Crystal record: V2CN (P-3m1)

V2CN was modelled from Nb2CN (P-3m1; itself made from NbN by substitution) by replacing Nb by V.

Method
The geometry is from PBEsol (GPAW, 850 eV cutoff) under symmetry constraints. Values from the machine-learned potential PET-MAD-S 1.6 and optB88-vdW (VASP) follow a separate relaxation.

Computing times, on virtual CPUs of a shared server
Method | k-points | One run
PBEsol (GPAW) | 15×15×7 | 2.1 min on 2 CPUs
optB88-vdW (VASP) | 15×15×7 | not given
r2SCAN (VASP) | 15×15×7 | not given
PET-MAD-S 1.6 | n/a | under 1 s on 1 CPU
One run is the wall time to compute the 4-atom cell from scratch, at fixed geometry with those k-points, plus any analysis of its bands, orbitals and charges, which differs between methods.

The density of states is a broadened average over interpolated bands, and can be 20% or more from the value at the Fermi level itself. The formation energy's elemental references include diamond-cubic C. The Fermi velocity is from interpolated bands, which at times puts it 10 to 20% too low.

Structure
Trigonal, P-3m1 (No. 164), with a = 2.809 Å, c = 5.041 Å
C 1a (0, 0, 0)
N 1b (0, 0, 1/2)
V 2d (2/3, 1/3, 0.245)

Stability
At 0 K, PET-MAD-S 1.6 finds no imaginary vibration in a supercell of 32 atoms.

Properties
Property | PBEsol | PET-MAD-S 1.6 | optB88-vdW
Formation energy (eV/atom) | −0.777 | −0.866 | n/a
Volume per atom (Å³) | 8.61 | 8.67 | 8.80
Bulk modulus (GPa) | n/a | 285 | n/a
Density of states at E_F (states/eV per atom) | 0.65 | n/a | 0.67
Mean Fermi velocity (10⁵ m/s) | 3.0 | n/a | 2.8

It has no band gap in PBEsol, and the states at the Fermi level are mainly V d.

Experiment
A sample of this composition has been made, with a cell that fits Fm-3m (Roldán et al., 2014).